Relaxed structures: HfTiSn2O8

A uniaxial stress strained HfTiSn2O8 along [0001]. Positive strain is tensile. Indices refer to the conventional cell of the ordered crystal (P3m1). The atoms and the rest of the lattice relaxed, so that the only stress is the imposed one.

HfTiSn2O8 (P3m1), relaxed in PBEsol (CP2K):
{"group": "P3m1", "cell": {"a": 6.214, "c": 10.164}, "sites": [["Hf", "1b", "1/3", "2/3", 0.5649], ["O", "1a", 0, 0, 0.2378], ["O", "1b", "1/3", "2/3", 0.7538], ["O", "3d", 0.1598, 0.3196, 0.0053], ["O", "3d", 0.1685, 0.337, 0.4971], ["Sn", "1a", 0, 0, 0.4299], ["Sn", "1b", "1/3", "2/3", 0.9454], ["Ti", "1a", 0, 0, 0.061]]}

HfTiSn2O8 (P3m1), +0.5% uniaxial strain along [0001], relaxed in PBE (VASP):
{"group": "P3m1", "cell": {"a": 6.218, "c": 10.252}, "sites": [["Hf", "1b", "1/3", "2/3", 0.5659], ["O", "1a", 0, 0, 0.2377], ["O", "1b", "1/3", "2/3", 0.7557], ["O", "3d", 0.1605, 0.321, 0.0054], ["O", "3d", 0.1673, 0.3346, 0.4966], ["Sn", "1a", 0, 0, 0.4279], ["Sn", "1b", "1/3", "2/3", 0.9454], ["Ti", "1a", 0, 0, 0.0613]]}

HfTiSn2O8 (P3m1), +0.5% uniaxial strain along [0001], relaxed in PBEsol (CP2K):
{"group": "P3m1", "cell": {"a": 6.202, "c": 10.215}, "sites": [["Hf", "1b", "1/3", "2/3", 0.5655], ["O", "1a", 0, 0, 0.2379], ["O", "1b", "1/3", "2/3", 0.7538], ["O", "3d", 0.1598, 0.3196, 0.0053], ["O", "3d", 0.1685, 0.337, 0.4972], ["Sn", "1a", 0, 0, 0.4292], ["Sn", "1b", "1/3", "2/3", 0.9446], ["Ti", "1a", 0, 0, 0.0616]]}

HfTiSn2O8 (P3m1), +1% uniaxial strain along [0001], relaxed in PBE (VASP):
{"group": "P3m1", "cell": {"a": 6.205, "c": 10.303}, "sites": [["Hf", "1b", "1/3", "2/3", 0.5664], ["O", "1a", 0, 0, 0.2378], ["O", "1b", "1/3", "2/3", 0.7557], ["O", "3d", 0.1605, 0.3211, 0.0055], ["O", "3d", 0.1673, 0.3346, 0.4967], ["Sn", "1a", 0, 0, 0.4272], ["Sn", "1b", "1/3", "2/3", 0.9446], ["Ti", "1a", 0, 0, 0.0619]]}

HfTiSn2O8 (P3m1), +1% uniaxial strain along [0001], relaxed in PBEsol (CP2K):
{"group": "P3m1", "cell": {"a": 6.189, "c": 10.266}, "sites": [["Hf", "1b", "1/3", "2/3", 0.566], ["O", "1a", 0, 0, 0.238], ["O", "1b", "1/3", "2/3", 0.7538], ["O", "3d", 0.1598, 0.3196, 0.0054], ["O", "3d", 0.1685, 0.337, 0.4972], ["Sn", "1a", 0, 0, 0.4284], ["Sn", "1b", "1/3", "2/3", 0.9438], ["Ti", "1a", 0, 0, 0.0622]]}

HfTiSn2O8 (P3m1), +1.5% uniaxial strain along [0001], relaxed in PBE (VASP):
{"group": "P3m1", "cell": {"a": 6.193, "c": 10.354}, "sites": [["Hf", "1b", "1/3", "2/3", 0.5669], ["O", "1a", 0, 0, 0.2379], ["O", "1b", "1/3", "2/3", 0.7556], ["O", "3d", 0.1606, 0.3211, 0.0056], ["O", "3d", 0.1673, 0.3346, 0.4967], ["Sn", "1a", 0, 0, 0.4264], ["Sn", "1b", "1/3", "2/3", 0.9437], ["Ti", "1a", 0, 0, 0.0625]]}

HfTiSn2O8 (P3m1), +1.5% uniaxial strain along [0001], relaxed in PBEsol (CP2K):
{"group": "P3m1", "cell": {"a": 6.177, "c": 10.317}, "sites": [["Hf", "1b", "1/3", "2/3", 0.5665], ["O", "1a", 0, 0, 0.238], ["O", "1b", "1/3", "2/3", 0.7538], ["O", "3d", 0.1598, 0.3196, 0.0054], ["O", "3d", 0.1685, 0.3371, 0.4973], ["Sn", "1a", 0, 0, 0.4277], ["Sn", "1b", "1/3", "2/3", 0.943], ["Ti", "1a", 0, 0, 0.0628]]}

HfTiSn2O8 (P3m1), +1.5% uniaxial strain along [0001], other dimensions held, relaxed in PBE (VASP):
{"group": "P3m1", "cell": {"a": 6.23, "c": 10.354}, "sites": [["Hf", "1b", "1/3", "2/3", 0.5662], ["O", "1a", 0, 0, 0.238], ["O", "1b", "1/3", "2/3", 0.7554], ["O", "3d", 0.1605, 0.321, 0.0055], ["O", "3d", 0.1673, 0.3346, 0.4968], ["Sn", "1a", 0, 0, 0.4273], ["Sn", "1b", "1/3", "2/3", 0.9442], ["Ti", "1a", 0, 0, 0.0621]]}

HfTiSn2O8 (P3m1), +1.5% uniaxial strain along [0001], other dimensions held, relaxed in PBEsol (CP2K):
{"group": "P3m1", "cell": {"a": 6.214, "c": 10.317}, "sites": [["Hf", "1b", "1/3", "2/3", 0.5658], ["O", "1a", 0, 0, 0.238], ["O", "1b", "1/3", "2/3", 0.7535], ["O", "3d", 0.1597, 0.3194, 0.0054], ["O", "3d", 0.1686, 0.3371, 0.4974], ["Sn", "1a", 0, 0, 0.4285], ["Sn", "1b", "1/3", "2/3", 0.9435], ["Ti", "1a", 0, 0, 0.0624]]}
